Relaxed structures: Na3P

Biaxial strain was applied to Na3P in the (0001) plane. Positive strain is tensile. The atoms and the rest of the lattice relaxed, so that the only stress is the imposed one.

Na3P (P63/mmc), relaxed in PBEsol (VASP):
{"group": "P6_3/mmc", "cell": {"a": 4.915, "c": 8.75}, "sites": [["Na", "2b", 0, 0, 0.25], ["Na", "4f", "1/3", "2/3", 0.5796], ["P", "2c", "1/3", "2/3", 0.25]]}

Na3P (P63/mmc), relaxed in PBEsol+D3(BJ) (GPAW):
{"group": "P6_3/mmc", "cell": {"a": 4.82, "c": 8.567}, "sites": [["Na", "2b", 0, 0, 0.25], ["Na", "4f", "1/3", "2/3", 0.5806], ["P", "2c", "1/3", "2/3", 0.25]]}

Na3P (P63/mmc), relaxed in r2SCAN (GPAW):
{"group": "P6_3/mmc", "cell": {"a": 4.934, "c": 8.789}, "sites": [["Na", "2b", 0, 0, 0.25], ["Na", "4f", "1/3", "2/3", 0.5805], ["P", "2c", "1/3", "2/3", 0.25]]}

Na3P (P63/mmc), -2% biaxial strain in the (0001) plane, relaxed in PBEsol (VASP):
{"group": "P6_3/mmc", "cell": {"a": 4.817, "c": 8.792}, "sites": [["Na", "2b", 0, 0, 0.25], ["Na", "4f", "1/3", "2/3", 0.5805], ["P", "2c", "1/3", "2/3", 0.25]]}

Na3P (P63/mmc), -2% biaxial strain in the (0001) plane, relaxed in PBEsol+D3(BJ) (GPAW):
{"group": "P6_3/mmc", "cell": {"a": 4.724, "c": 8.602}, "sites": [["Na", "2b", 0, 0, 0.25], ["Na", "4f", "1/3", "2/3", 0.5812], ["P", "2c", "1/3", "2/3", 0.25]]}

Na3P (P63/mmc), -2% biaxial strain in the (0001) plane, relaxed in r2SCAN (GPAW):
{"group": "P6_3/mmc", "cell": {"a": 4.835, "c": 8.829}, "sites": [["Na", "2b", 0, 0, 0.25], ["Na", "4f", "1/3", "2/3", 0.5815], ["P", "2c", "1/3", "2/3", 0.25]]}

Na3P (P63/mmc), -1% biaxial strain in the (0001) plane, relaxed in PBEsol (VASP):
{"group": "P6_3/mmc", "cell": {"a": 4.866, "c": 8.77}, "sites": [["Na", "2b", 0, 0, 0.25], ["Na", "4f", "1/3", "2/3", 0.5801], ["P", "2c", "1/3", "2/3", 0.25]]}

Na3P (P63/mmc), -1% biaxial strain in the (0001) plane, relaxed in PBEsol+D3(BJ) (GPAW):
{"group": "P6_3/mmc", "cell": {"a": 4.772, "c": 8.583}, "sites": [["Na", "2b", 0, 0, 0.25], ["Na", "4f", "1/3", "2/3", 0.5809], ["P", "2c", "1/3", "2/3", 0.25]]}

Na3P (P63/mmc), -1% biaxial strain in the (0001) plane, relaxed in r2SCAN (GPAW):
{"group": "P6_3/mmc", "cell": {"a": 4.885, "c": 8.808}, "sites": [["Na", "2b", 0, 0, 0.25], ["Na", "4f", "1/3", "2/3", 0.581], ["P", "2c", "1/3", "2/3", 0.25]]}

Na3P (P63/mmc), +1% biaxial strain in the (0001) plane, relaxed in PBEsol (VASP):
{"group": "P6_3/mmc", "cell": {"a": 4.964, "c": 8.733}, "sites": [["Na", "2b", 0, 0, 0.25], ["Na", "4f", "1/3", "2/3", 0.5791], ["P", "2c", "1/3", "2/3", 0.25]]}

Na3P (P63/mmc), +1% biaxial strain in the (0001) plane, relaxed in PBEsol+D3(BJ) (GPAW):
{"group": "P6_3/mmc", "cell": {"a": 4.868, "c": 8.553}, "sites": [["Na", "2b", 0, 0, 0.25], ["Na", "4f", "1/3", "2/3", 0.5803], ["P", "2c", "1/3", "2/3", 0.25]]}

Na3P (P63/mmc), +1% biaxial strain in the (0001) plane, relaxed in r2SCAN (GPAW):
{"group": "P6_3/mmc", "cell": {"a": 4.983, "c": 8.773}, "sites": [["Na", "2b", 0, 0, 0.25], ["Na", "4f", "1/3", "2/3", 0.58], ["P", "2c", "1/3", "2/3", 0.25]]}

Na3P (P63/mmc), +2% biaxial strain in the (0001) plane, relaxed in PBEsol (VASP):
{"group": "P6_3/mmc", "cell": {"a": 5.014, "c": 8.717}, "sites": [["Na", "2b", 0, 0, 0.25], ["Na", "4f", "1/3", "2/3", 0.5786], ["P", "2c", "1/3", "2/3", 0.25]]}

Na3P (P63/mmc), +2% biaxial strain in the (0001) plane, relaxed in PBEsol+D3(BJ) (GPAW):
{"group": "P6_3/mmc", "cell": {"a": 4.916, "c": 8.54}, "sites": [["Na", "2b", 0, 0, 0.25], ["Na", "4f", "1/3", "2/3", 0.58], ["P", "2c", "1/3", "2/3", 0.25]]}

Na3P (P63/mmc), +2% biaxial strain in the (0001) plane, relaxed in r2SCAN (GPAW):
{"group": "P6_3/mmc", "cell": {"a": 5.033, "c": 8.758}, "sites": [["Na", "2b", 0, 0, 0.25], ["Na", "4f", "1/3", "2/3", 0.5795], ["P", "2c", "1/3", "2/3", 0.25]]}

Na3P (P63/mmc), +2% biaxial strain in the (0001) plane, other dimensions held, relaxed in PBEsol (VASP):
{"group": "P6_3/mmc", "cell": {"a": 5.014, "c": 8.75}, "sites": [["Na", "2b", 0, 0, 0.25], ["Na", "4f", "1/3", "2/3", 0.5787], ["P", "2c", "1/3", "2/3", 0.25]]}

Na3P (P63/mmc), +2% biaxial strain in the (0001) plane, other dimensions held, relaxed in PBEsol+D3(BJ) (GPAW):
{"group": "P6_3/mmc", "cell": {"a": 4.916, "c": 8.568}, "sites": [["Na", "2b", 0, 0, 0.25], ["Na", "4f", "1/3", "2/3", 0.5799], ["P", "2c", "1/3", "2/3", 0.25]]}

Na3P (P63/mmc), +2% biaxial strain in the (0001) plane, other dimensions held, relaxed in r2SCAN (GPAW):
{"group": "P6_3/mmc", "cell": {"a": 5.033, "c": 8.789}, "sites": [["Na", "2b", 0, 0, 0.25], ["Na", "4f", "1/3", "2/3", 0.5794], ["P", "2c", "1/3", "2/3", 0.25]]}
